Relaxed structures: Bi2Te2S

In Bi2Te2S, every Bi atom was replaced by As, In or Sb. Each began in the structure of Bi2Te2S, and the atoms and the lattice relaxed within its symmetry.

As2Te2S (R3m), unstable to distortion according to a learned potential, relaxed in PBE+D3(BJ) (VASP) (doubtful: the result may have an error that comes from the set-up or the analysis):
{"group": "R3m", "cell": {"a": 3.917, "c": 27.178}, "sites": [["As", "3a", 0, 0, 0.4016], ["As", "3a", 0, 0, 0.5949], ["S", "3a", 0, 0, 0.2147], ["Te", "3a", 0, 0, 0.795], ["Te", "3a", 0, 0, 0.9938]]}

In2Te2S (R3m), relaxed in PBE+D3(BJ) (VASP) (doubtful):
{"group": "R3m", "cell": {"a": 4.086, "c": 28.373}, "sites": [["In", "3a", 0, 0, 0.4006], ["In", "3a", 0, 0, 0.5924], ["S", "3a", 0, 0, 0.2189], ["Te", "3a", 0, 0, 0.7908], ["Te", "3a", 0, 0, 0.9973]]}
